Relaxed structures: LaBiAl2O6

In LaBiAl2O6, every Bi atom was replaced by Sc or Lu. Each began in the structure of LaBiAl2O6, and the atoms and the lattice relaxed within its symmetry.

LaBiAl2O6 (R32), relaxed in revPBE (GPAW):
{"group": "R32", "cell": {"a": 5.457, "c": 13.248}, "sites": [["Al", "6c", 0, 0, 0.2505], ["Bi", "3b", 0, 0, 0.5], ["La", "3a", 0, 0, 0], ["O", "9d", 0, 0.4503, 0], ["O", "9e", 0, 0.5577, 0.5]]}

LaLuAl2O6 (R32), unstable to distortion according to a learned potential, relaxed in revPBE (GPAW):
{"group": "R32", "cell": {"a": 5.393, "c": 13.096}, "sites": [["Al", "6c", 0, 0, 0.2504], ["La", "3a", 0, 0, 0], ["Lu", "3b", 0, 0, 0.5], ["O", "9d", 0, 0.4448, 0], ["O", "9e", 0, 0.5831, 0.5]]}
